Tetragonal KFe2Sb2 from first principles

KFe2Sb2 was modelled from KFe2As2 (I4/mmm) by replacing As by Sb.

Method
We optimised the atoms and lattice with plane-wave PBEsol in VASP, keeping the symmetry. For comparison we relaxed it with the machine-learned potential MACE-MPA-0.

Computing times, on virtual CPUs of a shared server
Method | k-points | One run
PBEsol (VASP) | 10×10×10 | 2.2 min on 2 CPUs
SCAN (VASP) | 10×10×10 | 6.1 min on 2 CPUs
MACE-MPA-0 | n/a | under 1 s on 1 CPU
One run is the wall time to compute the 5-atom cell from scratch, at fixed geometry with those k-points, plus any analysis of its bands, orbitals and charges, which differs between methods.

The cell's proportions changed by 35% as it relaxed. The density of states is a broadened average over interpolated bands, and can be 20% or more from the value at the Fermi level itself. Bulk KFe2Sb2 was computed with parallel spins. At its relaxed geometry under PBEsol, the lower of two antiparallel starts ends within 15 meV per magnetic atom, so the true order is left open.

Structure
data_KFe2Sb2
_symmetry_space_group_name_H-M 'I4/mmm'
_symmetry_Int_Tables_number 139
_cell_length_a 3.523
_cell_length_b 3.523
_cell_length_c 17.935
_cell_angle_alpha 90
_cell_angle_beta 90
_cell_angle_gamma 90
loop_
_atom_site_label
_atom_site_fract_x
_atom_site_fract_y
_atom_site_fract_z
K1 0 0 0
Fe1 0 0.5 0.25
Sb1 0 0 0.3562

Stability
At 0 K, MACE-MPA-0 finds it unstable against strain.

Properties
Property | Method and value
Formation energy (eV/atom) | PBEsol gives −0.077, MACE-MPA-0 gives −0.047
Spin moment per atom (μB) | PBEsol gives 0.81
Volume per atom (Å³) | PBEsol gives 22.25, MACE-MPA-0 gives 22.83
Density of states at E_F (states/eV per atom) | PBEsol gives 0.42

It has no band gap in PBEsol, and the states at the Fermi level are mainly Fe d. With 13×13×13 k-points in place of 10×10×10, PBEsol gives a density of states at E_F of 0.46 states/eV per atom.